Pt10CuNi (P2/m)

This crystal was modelled from Pt5Ni (Amm2) by replacing 50% of the Ni by Pd in an ordered pattern, then rearranging the Pd and Ni atoms into a pattern of space group Pm, then replacing Pd by Cu.

How was it computed?
The geometry is from r2SCAN (our DFT code, 500 eV cutoff) under symmetry constraints. Values from the hybrid HSE06 (our DFT code) follow a separate relaxation.

Computing times, on virtual CPUs of a shared AMD EPYC server
Method | k-points | One run
r2SCAN (our DFT code) | 6×7×5 | 2 min on 4 CPUs
r2SCAN (VASP) | 6×7×5 | not given
r2SCAN+rVV10 (our DFT code) | 6×7×5 | 2.2 min on 2 CPUs
mBEEF (VASP) | 6×7×5 | not given
HSE06 (our DFT code) | 6×7×5 | 3.2 min on 16 CPUs
PBEsol+DMFT (w2dynamics) | 8×6×6 | not given
One run is the wall time to compute the 12-atom cell from scratch, at fixed geometry with those k-points, plus any analysis of its bands, orbitals and charges, which differs between methods. DMFT's k-points and times are for primitive cells, which can have fewer atoms, and one run covers its bands and all the iterations of its loop.

A machine-learned potential finds that this structure, once disturbed, distorts and gains at least 52 meV per atom. r2SCAN tends to overstate a metal's moments. HSE06 tends to make a metal's bands too wide and its moments too large, so a GGA is often nearer to measurement. The density of states is a broadened average over interpolated bands, and can be 20% or more from the value at the Fermi level itself. Bulk Pt10CuNi was computed with parallel spins. At its relaxed geometry under PBEsol, the lower of two antiparallel starts ends within 15 meV per magnetic atom, so the true order is left open. That test may not hold for r2SCAN, which finds much larger moments.

Where are the atoms?
The crystal is monoclinic (P2/m). Its primitive cell in POSCAR format:
Pt10CuNi
1.0
0 -5.4094 -0.0046
4.7006 0 0
0 1.3512 7.0583
Cu Ni Pt
1 1 10
Direct
0.0126 0 0.0537
0.5126 0 0.0537
0.3428 0 0.3736
0.8408 0 0.3714
0.1843 0 0.7361
0.6823 0 0.7339
0.9302 0.5 0.7239
0.4295 0.5 0.7226
0.7615 0.5 0.0536
0.2637 0.5 0.0539
0.5956 0.5 0.3849
0.0949 0.5 0.3836

What does the calculation predict?
Property | Method and value
Formation energy (eV/atom) | r2SCAN gives −0.025, HSE06 gives −0.113
Spin moment per atom (μB) | r2SCAN gives 0.17, HSE06 gives 0.21
Volume per atom (Å³) | r2SCAN gives 14.95, HSE06 gives 14.91
Density of states within 0.4 eV of E_F (states/eV per atom) | r2SCAN gives 0.91, HSE06 gives 0.62

It has no band gap in r2SCAN, and the states at the Fermi level are mainly Pt d. It has none in HSE06 either. Dynamical mean-field theory (PBEsol+DMFT in w2dynamics; U = 8.5 eV and J = 0.93 eV on Ni d) describes the paramagnet at 600 K. Such results depend on U and J. The paramagnet is a Fermi liquid. It has a mass enhancement of 1.3 and no large unscreened d moment.

What is known of its stability?
At 0 K, the machine-learned potential PET-OMat-S finds it unstable against strain.